Magnetic moments of CdMn2GeO5 (P4/nmm)

The starting structure is that of Cd3SiO5 (P4/nmm), with the Cd on one of its sites replaced by Mn, and Si replaced by Ge.

VASP relaxed the atoms and the lattice in PBE+U, with PBE PAW potentials (O, Mn_pv, Ge_d, Cd), a 520 eV cutoff, Gaussian smearing of 0.05 eV, U = 3.9 eV on Mn d and 3×3×5 k-points along the computed cell's own vectors. r2SCAN was run once at that geometry, with no U, from the same starting spins. The spins are collinear and spin–orbit coupling is left out, so no moment has an orbital part. An atom's moment is the part within a sphere round it, so the atoms' moments needn't add up to the cell's. In a test, such moments on V to Ni lay typically 0.2 to 0.4 μB from measured ordered moments. In a test, a search of spin orders like the one below ended with antiparallel spins for three in four known antiferromagnets, and with parallel ones for seven in eight ferromagnets.

Computing times, on virtual CPUs of a shared Intel Xeon server
Method | k-points | Work | Runs | Total CPU time
PBE+U (VASP) | 3×3×5 | 1 cell of 18 atoms, relaxed | 6 | 40 min
r2SCAN (VASP) | 3×3×5 | 1 cell of 18 atoms, fixed geometry | 1 | 21 min
A total includes any relaxation, mostly from another method's geometry, and further runs for band edges, spin states, other properties or references, whose cells and meshes can differ.

A machine-learned potential finds that the relaxed structure, once disturbed, distorts and gains about 14 meV per atom or more. The PBE+U formation energy is against the pure elements, each relaxed by the same method but with no U on Mn. It includes the fitted corrections of Wang et al. (2021) that the Materials Project uses: −0.687 eV for each O and −1.668 eV for each Mn. In a test on known compounds, such values lay typically 0.05 eV per atom from measured enthalpies, and over 0.18 in one case of ten. It doesn't show whether the crystal is stable against other compounds.

The crystal is tetragonal (P4/nmm). Its 18-atom cell in JSON:
{"lattice_angstrom": [[6.8503, 0.0, 0.0], [0.0, 6.8503, 0.0], [0.0, 0.0, 5.0564]], "species": ["O", "O", "O", "O", "O", "O", "O", "O", "O", "O", "Mn", "Mn", "Mn", "Mn", "Ge", "Ge", "Cd", "Cd"], "fractional": [[0.0, 0.5, 0.384], [0.5, 0.0, 0.616], [0.3035, 0.5, 0.7707], [0.6965, 0.5, 0.7707], [0.0, 0.1965, 0.7707], [0.0, 0.8035, 0.7707], [0.5, 0.3035, 0.2293], [0.1965, 0.0, 0.2293], [0.5, 0.6965, 0.2293], [0.8035, 0.0, 0.2293], [0.25, 0.25, 0.5], [0.25, 0.75, 0.5], [0.75, 0.25, 0.5], [0.75, 0.75, 0.5], [0.0, 0.0, 0.0], [0.5, 0.5, 0.0], [0.0, 0.5, 0.9627], [0.5, 0.0, 0.0373]]}

Spin moments in μB, in the same order of atoms:
PBE+U: 0.00 0.00 0.01 −0.01 0.00 0.00 0.00 0.01 0.00 −0.01 4.63 4.63 −4.63 −4.63 0.00 0.00 0.00 0.00
r2SCAN: 0.00 0.00 0.03 −0.03 0.00 0.00 0.00 0.03 0.00 −0.03 4.56 4.56 −4.56 −4.56 0.00 0.00 0.00 0.00

Property | Method and value
Net spin moment of the 18-atom cell | PBE+U gives 0.00 μB, r2SCAN gives 0.00 μB
Formation energy | PBE+U gives −1.885 eV/atom
Volume | PBE+U gives 13.18 Å³ per atom

In PBE+U the state given has antiparallel spins that cancel, and a gap at the computed k-points. Its spins started with sizes of 5 μB on Mn. The crystal was first relaxed from a start with parallel spins, and two other patterns of signs were then tried at that geometry. The lower lay 14 meV per atom of Mn below the first state, so it was relaxed in its turn and is the one given. The first had parallel spins, with a net moment of 20.00 μB for this cell. An order that wasn't tried may lie lower. The relaxation kept the symmetry of the atoms and their starting spins. Any distortions of under 0.02 Å were then averaged out.